Relaxed structures: Zn2SSe

The crystal structure of Zn2SSe was changed from Cm to P-4m2 or R3m. The composition was held, and the atoms and the lattice relaxed within each structure's symmetry.

Zn2SSe (Cm), relaxed in PBEsol (VASP):
{"group": "Cm", "cell": {"a": 6.732, "b": 11.663, "c": 6.729, "beta": 109.43}, "sites": [["S", "2a", 0.2093, 0.5, 0.1261], ["S", "4b", 0.2081, 0.3357, 0.6247], ["Se", "2a", 0.2076, 0, 0.6237], ["Se", "4b", 0.2082, 0.1689, 0.1253], ["Zn", "2a", 0.3217, 0.5, 0.4946], ["Zn", "2a", 0.3452, 0, 0.0055], ["Zn", "4b", 0.3258, 0.34, 0.9916], ["Zn", "4b", 0.341, 0.1735, 0.5085]]}
